Crystal record: InCr2SbO8 (C2/c)

The starting structure is that of TlBiW2O8 (C2/c), with W replaced by Cr, Bi replaced by Sb, and Tl replaced by In.

Method
VASP relaxed the atoms and the lattice in PBE+U, with PBE PAW potentials (O, Cr_pv, In_d, Sb), a 520 eV cutoff, Gaussian smearing of 0.05 eV, U = 3.7 eV on Cr d and 4×4×5 k-points along the computed cell's own vectors. r2SCAN was run once at that geometry, with no U, from the same starting spins. Its potential for Cr has the 3p shell in the core. The spins are collinear and spin–orbit coupling is left out, so no moment has an orbital part. An atom's moment is the part within a sphere round it, so the atoms' moments needn't add up to the cell's. In a test, such moments on V to Ni lay typically 0.2 to 0.4 μB from measured ordered moments. In a test, a search of spin orders like the one below ended with antiparallel spins for three in four known antiferromagnets, and with parallel ones for seven in eight ferromagnets.

Computing times, on virtual CPUs of a shared Intel Xeon server
Method | k-points | Work | Runs | Total CPU time
PBE+U (VASP) | 4×4×5 | 1 cell of 24 atoms, relaxed | 5 | 3.9 h
r2SCAN (VASP) | 4×4×5 | 1 cell of 24 atoms, fixed geometry | 1 | 73 min
A total includes any relaxation, mostly from another method's geometry, and further runs for band edges, spin states, other properties or references, whose cells and meshes can differ.

The PBE+U formation energy is against the pure elements, each relaxed by the same method but with no U on Cr. It includes the fitted corrections of Wang et al. (2021) that the Materials Project uses: −0.687 eV for each O and −1.999 eV for each Cr. In a test on known compounds, such values lay typically 0.05 eV per atom from measured enthalpies, and over 0.18 in one case of ten. It doesn't show whether the crystal is stable against other compounds.

Structure
The crystal is monoclinic, C2/c (No. 15), with a = 10.189 Å, b = 9.696 Å, c = 7.135 Å, β = 132.4°. These and the sites are of the conventional cell, and the computed one has 24 atoms.

Element | Site | Position | Spin moment in PBE+U (μB) | Spin moment in r2SCAN (μB)
O | 8f | 0.2778, 0.1000, 0.0552 | −0.04 | −0.02
O | 8f | 0.2191, 0.1544, 0.3640 | −0.04 | −0.03
O | 8f | 0.0222, 0.3806, 0.0715 | −0.05 | −0.04
O | 8f | 0.0951, 0.1233, 0.5867 | −0.16 | −0.15
Cr | 8f | 0.2202, 0.4939, 0.1989 | 2.22 | 2.13
In | 4e | 0, 0.2443, 3/4 | 0.04 | 0.05
Sb | 4e | 0, 0.2343, 1/4 | 0.02 | 0.03

Results
Property | Method and value
Net spin moment of the 24-atom cell | PBE+U gives 8.00 μB, r2SCAN gives 7.99 μB
Formation energy | PBE+U gives −1.789 eV/atom
Volume | PBE+U gives 10.84 Å³ per atom

In PBE+U the state given has parallel spins, and a gap at the computed k-points. Its spins started with sizes of 4 μB on Cr. The crystal was first relaxed from a start with parallel spins, and two other patterns of signs were then tried at that geometry. The first state is the one given. The nearest other had antiparallel spins that cancel, and lay 12 meV per atom of Cr above it. An order that wasn't tried may lie lower. The relaxation kept the symmetry of the atoms and their starting spins. Any distortions of under 0.02 Å were then averaged out.